Relaxed structures: NbV3O8

In NbV3O8, the spins of the V atoms were started parallel, alternating in sign from one plane of V to the next, or absent. Indices refer to the conventional cell of the ordered crystal (Cm). The atoms, the lattice and the sizes of the moments relaxed in each state.

NbV3O8 (Cm), spins ferromagnetic, relaxed in PBEsol:
{"group": "Cm", "cell": {"a": 12.032, "b": 3.775, "c": 6.47, "beta": 106.63}, "sites": [["Nb", "2a", 0.3014, 0, 0.7214], ["O", "2a", 0.0605, 0.5, 0.3667], ["O", "2a", 0.1266, 0, 0.6955], ["O", "2a", 0.1428, 0.5, 0.0002], ["O", "2a", 0.234, 0, 0.3419], ["O", "2a", 0.2644, 0.5, 0.6508], ["O", "2a", 0.3633, 0, 0.0073], ["O", "2a", 0.3654, 0.5, 0.3046], ["O", "2a", 0.4407, 0, 0.6348], ["V", "2a", 0.1023, 0.5, 0.6959], ["V", "2a", 0.1971, 0.5, 0.2704], ["V", "2a", 0.4015, 0, 0.3105]]}

NbV3O8 (Cm), spins ferromagnetic, relaxed in r2SCAN:
{"group": "Cm", "cell": {"a": 12.257, "b": 3.728, "c": 6.595, "beta": 106.65}, "sites": [["Nb", "2a", 0.3082, 0, 0.7266], ["O", "2a", 0.0598, 0.5, 0.3722], ["O", "2a", 0.1356, 0, 0.7077], ["O", "2a", 0.1366, 0.5, 0.0038], ["O", "2a", 0.233, 0, 0.3443], ["O", "2a", 0.2661, 0.5, 0.6571], ["O", "2a", 0.3613, 0.5, 0.2998], ["O", "2a", 0.3676, 0, 0.0047], ["O", "2a", 0.4404, 0, 0.6302], ["V", "2a", 0.1008, 0.5, 0.6815], ["V", "2a", 0.1917, 0.5, 0.2611], ["V", "2a", 0.3989, 0, 0.311]]}

NbV3O8 (Cm), spins alternating (010) planes, relaxed in PBEsol:
{"group": "Cm", "cell": {"a": 12.012, "b": 3.777, "c": 6.454, "beta": 106.78}, "sites": [["Nb", "2a", 0.2999, 0, 0.7222], ["O", "2a", 0.061, 0.5, 0.3617], ["O", "2a", 0.1228, 0, 0.6914], ["O", "2a", 0.1449, 0.5, 0.9997], ["O", "2a", 0.2346, 0, 0.3433], ["O", "2a", 0.2649, 0.5, 0.648], ["O", "2a", 0.3612, 0, 0.0094], ["O", "2a", 0.3678, 0.5, 0.31], ["O", "2a", 0.4406, 0, 0.6396], ["V", "2a", 0.1023, 0.5, 0.6908], ["V", "2a", 0.1978, 0.5, 0.2692], ["V", "2a", 0.4022, 0, 0.3147]]}

NbV3O8 (Cm), spins alternating (010) planes, relaxed in r2SCAN:
{"group": "Cm", "cell": {"a": 12.264, "b": 3.723, "c": 6.602, "beta": 106.74}, "sites": [["Nb", "2a", 0.3086, 0, 0.726], ["O", "2a", 0.0595, 0.5, 0.3717], ["O", "2a", 0.1348, 0, 0.7078], ["O", "2a", 0.137, 0.5, 0.0039], ["O", "2a", 0.2329, 0, 0.3468], ["O", "2a", 0.2661, 0.5, 0.6568], ["O", "2a", 0.3619, 0.5, 0.3008], ["O", "2a", 0.3674, 0, 0.004], ["O", "2a", 0.4409, 0, 0.631], ["V", "2a", 0.101, 0.5, 0.6799], ["V", "2a", 0.1915, 0.5, 0.2607], ["V", "2a", 0.3984, 0, 0.3108]]}

NbV3O8 (Cm), no spin, relaxed in PBEsol:
{"group": "Cm", "cell": {"a": 12.139, "b": 3.729, "c": 6.423, "beta": 109.42}, "sites": [["Nb", "2a", 0.3004, 0, 0.7333], ["O", "2a", 0.065, 0.5, 0.3397], ["O", "2a", 0.1181, 0, 0.6729], ["O", "2a", 0.148, 0.5, 0.9899], ["O", "2a", 0.2342, 0, 0.3379], ["O", "2a", 0.2628, 0.5, 0.6508], ["O", "2a", 0.3571, 0, 0.0255], ["O", "2a", 0.3743, 0.5, 0.3339], ["O", "2a", 0.4414, 0, 0.6648], ["V", "2a", 0.0904, 0.5, 0.6483], ["V", "2a", 0.1987, 0.5, 0.2588], ["V", "2a", 0.4095, 0, 0.3442]]}

NbV3O8 (Cm), no spin, relaxed in r2SCAN:
{"group": "Cm", "cell": {"a": 12.257, "b": 3.717, "c": 6.496, "beta": 109.56}, "sites": [["Nb", "2a", 0.3024, 0, 0.7377], ["O", "2a", 0.0661, 0.5, 0.3405], ["O", "2a", 0.1231, 0, 0.6732], ["O", "2a", 0.1455, 0.5, 0.991], ["O", "2a", 0.2352, 0, 0.3386], ["O", "2a", 0.2614, 0.5, 0.6576], ["O", "2a", 0.3598, 0, 0.0255], ["O", "2a", 0.3712, 0.5, 0.3321], ["O", "2a", 0.4398, 0, 0.6611], ["V", "2a", 0.0868, 0.5, 0.6419], ["V", "2a", 0.1975, 0.5, 0.2555], ["V", "2a", 0.4112, 0, 0.3454]]}
